Computed properties of La2Pt2SiGe (Imm2)

This crystal was derived from LaPtGe (I41md) by making a 1 + 1 superlattice of Ge and Si (001) planes (on the ordered crystal's own axes).

Method
Structure relaxed by r2SCAN in the program VASP. Also run on that structure: AM05 (ABINIT). Relaxed separately: PBE (VASP) and the machine-learned potential PET-OMat-S.

Computing times, on virtual CPUs of a shared server
Method | k-points | One run
r2SCAN (VASP) | 9×9×9 | not given
PBE (VASP) | 9×9×9 | not given
AM05 (ABINIT) | 9×9×9 | 7 min on 16 CPUs
r2SCAN+rVV10 (VASP) | 9×9×9 | not given
PET-OMat-S | n/a | under 1 s on 1 CPU
One run is the wall time to compute the 6-atom cell from scratch, at fixed geometry with those k-points, plus any analysis of its bands, orbitals and charges, which differs between methods.

The density of states is a broadened average over interpolated bands, and can be 20% or more from the value at the Fermi level itself. The k-mesh alone can make changes of about 3% in the density of states, so its trend here is hardly resolved.

Structure
The crystal is orthorhombic (Imm2). Its primitive cell in POSCAR format:
La2Pt2SiGe
1.0
4.2514 0 0
0 4.3152 0
2.1257 2.1576 7.399
Si Ge La Pt
1 1 2 2
Direct
0.6674 0.1674 0.6652
0.9202 0.9202 0.1596
0.2507 0.7507 0.4986
0.4977 0.4977 0.0046
0.83 0.33 0.34
0.092 0.092 0.816

Properties
Property | r2SCAN | PBE | PET-OMat-S | AM05
Formation energy (eV/atom) | −1.252 | −1.134 | −1.130 | n/a
Volume per atom (Å³) | 22.62 | 22.84 | 22.89 | n/a
Bulk modulus (GPa) | n/a | n/a | 99 | n/a
Density of states within 0.4 eV of E_F (states/eV per atom) | 0.59 | 0.66 | n/a | 0.66

It has no band gap in r2SCAN.

Stability
At 0 K, PET-OMat-S finds no imaginary vibration in a supercell of 24 atoms.